Relaxed structures: TaVS5

Hydrostatic pressure was applied to TaVS5. The atoms and the lattice relaxed at each pressure.

TaVS5 (Pm), at 0.5 GPa, spin-polarized, relaxed in PBE (VASP):
{"group": "Pm", "cell": {"a": 4.613, "b": 4.404, "c": 7.504, "beta": 92.96}, "sites": [["S", "1a", 0.2455, 0, 0.8797], ["S", "1a", 0.5869, 0, 0.4811], ["S", "1a", 0.7496, 0, 0.093], ["S", "1b", 0.1436, 0.5, 0.301], ["S", "1b", 0.7722, 0.5, 0.7631], ["Ta", "1a", 0.2802, 0, 0.2114], ["V", "1a", 0.7221, 0, 0.7707]]}

TaVS5 (Pm), at 1 GPa, spin-polarized, relaxed in PBE (VASP):
{"group": "Pm", "cell": {"a": 4.598, "b": 4.403, "c": 7.491, "beta": 93.78}, "sites": [["S", "1a", 0.2402, 0, 0.8791], ["S", "1a", 0.604, 0, 0.4778], ["S", "1a", 0.7492, 0, 0.0927], ["S", "1b", 0.1517, 0.5, 0.3042], ["S", "1b", 0.7498, 0.5, 0.7659], ["Ta", "1a", 0.2801, 0, 0.2102], ["V", "1a", 0.725, 0, 0.7701]]}
